Relaxed structures: CsTe2O6

Biaxial strain was applied to CsTe2O6 in the (11-20) plane. Positive strain is tensile. The atoms and the rest of the lattice relaxed, so that the only stress is the imposed one.

CsTe2O6 (R-3m), relaxed in PBEsol:
{"group": "R-3m", "cell": {"a": 7.344, "c": 18.322}, "sites": [["Cs", "6c", 0, 0, 0.123], ["O", "18h", 0.0621, 0.531, 0.1027], ["O", "18h", 0.071, 0.5355, 0.3531], ["Te", "3b", 0, 0, 0.5], ["Te", "9e", 0, 0.5, 0]]}

CsTe2O6 (R-3m), -1% biaxial strain in the (11-20) plane, relaxed in PBEsol (doubtful: the cells may differ in a second way, such as a distortion that only some of them made, so their differences needn't come from the stated change):
{"group": "C2/m", "cell": {"a": 12.594, "b": 7.433, "c": 7.361, "beta": 124.77}, "sites": [["Cs", "4i", 0.125, 0, 0.3753], ["O", "4i", 0.0695, 0.5, 0.3164], ["O", "4i", 0.1811, 0, 0.9332], ["O", "8j", 0.1237, 0.3068, 0.0696], ["O", "8j", 0.1261, 0.307, 0.6817], ["Te", "2b", 0, 0.5, 0], ["Te", "2d", 0, 0.5, 0.5], ["Te", "4e", 0.25, 0.25, 0]]}

CsTe2O6 (R-3m), +1% biaxial strain in the (11-20) plane, relaxed in PBEsol:
{"group": "C2/m", "cell": {"a": 12.848, "b": 7.304, "c": 7.509, "beta": 124.77}, "sites": [["Cs", "4i", 0.1238, 0, 0.3696], ["O", "4i", 0.07, 0.5, 0.3061], ["O", "4i", 0.1821, 0, 0.9401], ["O", "8j", 0.1213, 0.3033, 0.0589], ["O", "8j", 0.1324, 0.2972, 0.694], ["Te", "2b", 0, 0.5, 0], ["Te", "2d", 0, 0.5, 0.5], ["Te", "4e", 0.25, 0.25, 0]]}

CsTe2O6 (R-3m), +2% biaxial strain in the (11-20) plane, relaxed in PBEsol:
{"group": "C2/m", "cell": {"a": 12.975, "b": 7.265, "c": 7.584, "beta": 124.77}, "sites": [["Cs", "4i", 0.1244, 0, 0.3696], ["O", "4i", 0.0686, 0.5, 0.3042], ["O", "4i", 0.1818, 0, 0.9396], ["O", "8j", 0.1217, 0.3033, 0.0584], ["O", "8j", 0.1331, 0.2977, 0.6961], ["Te", "2b", 0, 0.5, 0], ["Te", "2d", 0, 0.5, 0.5], ["Te", "4e", 0.25, 0.25, 0]]}

CsTe2O6 (R-3m), +2% biaxial strain in the (11-20) plane, other dimensions held, relaxed in PBEsol:
{"group": "C2/m", "cell": {"a": 12.975, "b": 7.344, "c": 7.584, "beta": 124.77}, "sites": [["Cs", "4i", 0.1237, 0, 0.3692], ["O", "4i", 0.0685, 0.5, 0.3044], ["O", "4i", 0.1828, 0, 0.9401], ["O", "8j", 0.1217, 0.3042, 0.0588], ["O", "8j", 0.1325, 0.2985, 0.6958], ["Te", "2b", 0, 0.5, 0], ["Te", "2d", 0, 0.5, 0.5], ["Te", "4e", 0.25, 0.25, 0]]}
